Ti2Nb2GaC3 (P63/mmc)

The starting structure is a calculated one, made by putting other elements into a structure from the Materials Project or the Crystallography Open Database and relaxing it with the learned potential PET-OMat.

r2SCAN: meta-GGA DFT (our DFT code), gave the structure
PBEsol: plane-wave DFT (our DFT code), relaxed for itself
PET-OMat-S: machine-learned potential, relaxed for itself

Computing times, on virtual CPUs of a shared AMD EPYC server
Method | k-points | One run
r2SCAN (our DFT code) | 13×13×2 | 1.7 min on 1 CPU
r2SCAN (VASP) | 13×13×2 | not given
PBEsol (our DFT code) | 13×13×2 | 55 s on 1 CPU
r2SCAN+SOC (our DFT code) | 13×13×2 | 86 s on 8 CPUs
HSE06 (our DFT code) | 12×12×2 | 64 s on 16 CPUs
PET-OMat-S | n/a | under 1 s on 1 CPU
One run is the wall time to compute the 16-atom cell from scratch, at fixed geometry with those k-points, plus any analysis of its bands, orbitals and charges, which differs between methods.

The formation energy's elemental references include diamond-cubic C. The density of states is a broadened average over interpolated bands, and can be 20% or more from the value at the Fermi level itself. The k-mesh alone can make changes of about 3% in the density of states, so its trend here is hardly resolved.

The crystal is hexagonal (P63/mmc). Its primitive cell in extended XYZ format, in Å:
16
Lattice="3.1231 0 0 -1.5615 2.7046 0 0 0 23.5526" pbc="T T T"
C 0 0 0
C 0 0 11.776
C 0 1.803 14.434
C 1.562 0.902 9.119
C 1.562 0.902 2.657
C 0 1.803 20.895
Ti 0 0 3.75
Ti 0 0 19.803
Ti 0 0 15.526
Ti 0 0 8.026
Ga 0 1.803 5.888
Ga 1.562 0.902 17.664
Nb 0 1.803 1.318
Nb 1.562 0.902 22.235
Nb 1.562 0.902 13.094
Nb 0 1.803 10.458

At 0 K, PBEsol finds no imaginary vibration at the zone centre.

Formation energy (eV/atom): r2SCAN gives −0.830, PBEsol gives −0.774, PET-OMat-S gives −0.705
Bulk modulus (GPa): PBEsol gives 206, PET-OMat-S gives 183
Density of states within 0.4 eV of E_F (states/eV per atom): r2SCAN gives 0.43, PBEsol gives 0.45
Shear modulus (GPa): PBEsol gives 144, PET-OMat-S gives 118